Ba2PtSe (P4/mmm)

The starting structure is a calculated one from the Alexandria database (agm003172387).

The geometry is from r2SCAN (VASP, 520 eV cutoff) under symmetry constraints. Single-point runs followed with PBEsol+SOC (GPAW) and RPA@r2SCAN (VASP). Values from PBEsol (Quantum ESPRESSO) follow a separate relaxation.

Computing times, on virtual CPUs of a shared Intel Xeon server
Method | k-points | One run
r2SCAN (VASP) | 6×6×4 | not given
PBEsol (Quantum ESPRESSO) | 6×6×4 | not given
PBEsol+SOC (GPAW) | 6×6×4 | 64 s on 2 CPUs
MS2 (GPAW) | 6×6×4 | 88 s on 2 CPUs
TM (VASP) | 6×6×4 | not given
DD-RSH-CAM (VASP) | 4×4×3 | not given
HSE06 (VASP) | 4×4×3 | not given
RPA@r2SCAN (VASP) | n/a | not given
One run is the wall time to compute the 4-atom cell from scratch, at fixed geometry with those k-points, plus any analysis of its bands, orbitals and charges, which differs between methods. One run of DD-RSH-CAM (VASP) leaves out the run for its permittivity. Semilocal runs correct the energies, forces and stresses of HSE06 (VASP) for a coarse k-mesh, and a single run's time leaves them out. The RPA's time for a cell covers about twenty starts of its program, on the primitive cell and several k-meshes, which count as one run.

The RPA's numerical error is about 5 meV per atom in a crystal with a clear gap and 15 in one without, or at times three times that, so it doesn't resolve smaller differences.

The crystal is tetragonal (P4/mmm). Its primitive cell in extended XYZ format, in Å:
4
Lattice="4.6166 0 0 0 4.6166 0 0 0 6.5254" pbc="T T T"
Se 2.308 2.308 0
Ba 0 0 0
Ba 2.308 2.308 3.263
Pt 0 0 3.263

At 0 K, r2SCAN finds no imaginary vibration at the zone centre.

Property | Method and value
Band gap (eV) | r2SCAN gives 1.61, PBEsol gives 1.18, PBEsol+SOC gives 0.99
Formation energy (eV/atom) | r2SCAN gives −1.559, PBEsol gives −1.244, RPA@r2SCAN gives −1.542
Volume per atom (Å³) | r2SCAN gives 34.77, PBEsol gives 33.41
Bulk modulus (GPa) | PBEsol gives 41
Harmonic-mean hole mass (m_e) | r2SCAN gives 0.35, PBEsol gives 0.27
Shear modulus (GPa) | PBEsol gives 21
Debye temperature from elasticity (K) | PBEsol gives 182
Highest TO phonon at Γ (cm⁻¹) | PBEsol gives 133

In r2SCAN the valence edge is mainly Pt s; the conduction edge is mainly Pt p and Ba d.